Relaxed structures: Sr2Ag3In6

Films of Sr2Ag3In6 with (10-10) faces were cut to different thicknesses. Each has the bulk's composition, and bare surfaces. Indices refer to the conventional cell of the ordered crystal (P-62m). The in-plane lattice was held at the bulk's, and all atoms relaxed.

Sr2Ag3In6 (P-62m), relaxed in PBEsol:
{"group": "P-62m", "cell": {"a": 8.426, "c": 4.581}, "sites": [["Ag", "3f", 0, 0.625, 0], ["In", "3f", 0, 0.3016, 0], ["In", "3g", 0, 0.7986, 0.5], ["Sr", "2d", "1/3", "2/3", 0.5]]}

The (10-10) surface of Sr2Ag3In6 (P-62m), 7.3 Å film, relaxed in r2SCAN:
11
Lattice="8.5102 0 0 0 4.6202 0 0 0 18.4723" pbc="T T F"
Ag 5.879 2.31 6.604
In 2.924 2.31 6.901
Sr 0.005 0 7.001
In 5.034 0 7.616
In 2.616 0 9.236
Ag 1.118 2.31 9.236
In 6.878 2.31 9.236
In 5.034 0 10.857
Sr 0.005 0 11.471
In 2.924 2.31 11.571
Ag 5.879 2.31 11.868

The (10-10) surface of Sr2Ag3In6 (P-62m), 7.3 Å film, relaxed in PBEsol:
11
Lattice="8.4241 0 0 0 4.583 0 0 0 18.4723" pbc="T T F"
Ag 5.859 2.291 6.591
In 2.909 2.291 6.938
Sr 8.413 0 7.026
In 4.984 0 7.613
In 2.579 0 9.236
Ag 1.079 2.292 9.236
In 6.77 2.291 9.236
In 4.984 0 10.86
Sr 8.413 0 11.446
In 2.909 2.291 11.534
Ag 5.859 2.291 11.881

The (10-10) surface of Sr2Ag3In6 (P-62m), 14.6 Å film, relaxed in r2SCAN:
22
Lattice="8.5102 0 0 0 4.6202 0 0 0 25.7681" pbc="T T F"
Ag 5.916 2.31 6.726
In 2.778 2.31 6.915
Sr 8.443 0 7.099
In 4.735 0 7.314
Ag 1.134 2.31 9.299
In 6.912 2.31 9.288
In 2.624 0 9.396
In 5.323 0 10.46
In 3.048 2.31 11.455
Sr 0.039 0 11.8
Ag 5.854 2.31 11.96
Ag 1.599 2.31 13.808
Sr 4.294 0 13.969
In 7.303 2.31 14.313
In 1.068 0 15.308
In 6.879 0 16.372
In 2.657 2.31 16.48
Ag 5.389 2.31 16.469
In 0.48 0 18.454
Sr 4.188 0 18.669
In 7.033 2.31 18.853
Ag 1.66 2.31 19.042

The (10-10) surface of Sr2Ag3In6 (P-62m), 14.6 Å film, relaxed in PBEsol:
22
Lattice="8.4241 0 0 0 4.583 0 0 0 25.7681" pbc="T T F"
Ag 5.886 2.292 6.74
In 2.775 2.292 7.002
Sr 8.359 0 7.154
In 4.728 0 7.392
Ag 1.102 2.291 9.328
In 6.818 2.291 9.311
In 2.581 0 9.425
In 5.255 0 10.508
In 3.01 2.291 11.467
Sr 0.03 0 11.808
Ag 5.791 2.291 11.976
Ag 1.579 2.291 13.792
Sr 4.242 0 13.96
In 7.222 2.291 14.302
In 1.043 0 15.261
In 6.793 0 16.343
Ag 5.314 2.291 16.44
In 2.605 2.291 16.457
In 0.516 0 18.376
Sr 4.147 0 18.614
In 6.987 2.292 18.767
Ag 1.674 2.292 19.029

The (10-10) surface of Sr2Ag3In6 (P-62m), 21.9 Å film, relaxed in r2SCAN:
33
Lattice="8.5102 0 0 0 4.6202 0 0 0 33.064" pbc="T T F"
Ag 5.903 2.31 6.694
In 2.731 2.31 6.855
Sr 8.406 0 7.057
In 4.684 0 7.198
In 2.611 0 9.316
Ag 1.117 2.31 9.268
In 6.887 2.31 9.259
In 5.285 0 10.416
In 3.051 2.31 11.409
Sr 0.022 0 11.693
Ag 5.844 2.31 11.933
Ag 1.651 2.31 13.789
Sr 4.306 0 14.009
In 7.256 2.31 14.302
In 0.903 0 15.069
In 6.837 0 16.532
In 2.639 2.31 16.532
Ag 5.375 2.31 16.532
In 0.903 0 17.995
In 7.256 2.31 18.762
Sr 4.306 0 19.055
Ag 1.651 2.31 19.275
Ag 5.844 2.31 21.131
Sr 0.022 0 21.371
In 3.051 2.31 21.655
In 5.285 0 22.648
In 2.611 0 23.748
Ag 1.117 2.31 23.796
In 6.887 2.31 23.805
In 4.684 0 25.866
Sr 8.406 0 26.007
In 2.731 2.31 26.209
Ag 5.903 2.31 26.37

The (10-10) surface of Sr2Ag3In6 (P-62m), 21.9 Å film, relaxed in PBEsol:
33
Lattice="8.4241 0 0 0 4.583 0 0 0 33.064" pbc="T T F"
Ag 5.881 2.292 6.737
In 2.749 2.292 6.996
Sr 8.333 0 7.15
In 4.701 0 7.35
Ag 1.083 2.292 9.333
In 6.793 2.291 9.317
In 2.568 0 9.395
In 5.223 0 10.51
In 3.009 2.291 11.46
Sr 0.012 0 11.737
Ag 5.781 2.291 11.988
Ag 1.624 2.291 13.81
Sr 4.251 0 14.032
In 7.179 2.291 14.332
In 0.886 0 15.076
In 6.75 0 16.532
In 2.593 2.292 16.532
Ag 5.3 2.291 16.532
In 0.886 0 17.987
In 7.179 2.291 18.732
Sr 4.251 0 19.032
Ag 1.624 2.291 19.254
Ag 5.781 2.291 21.076
Sr 0.012 0 21.327
In 3.009 2.291 21.604
In 5.223 0 22.553
In 2.568 0 23.669
Ag 1.083 2.292 23.731
In 6.793 2.291 23.747
In 4.701 0 25.714
Sr 8.333 0 25.914
In 2.749 2.292 26.068
Ag 5.881 2.292 26.327
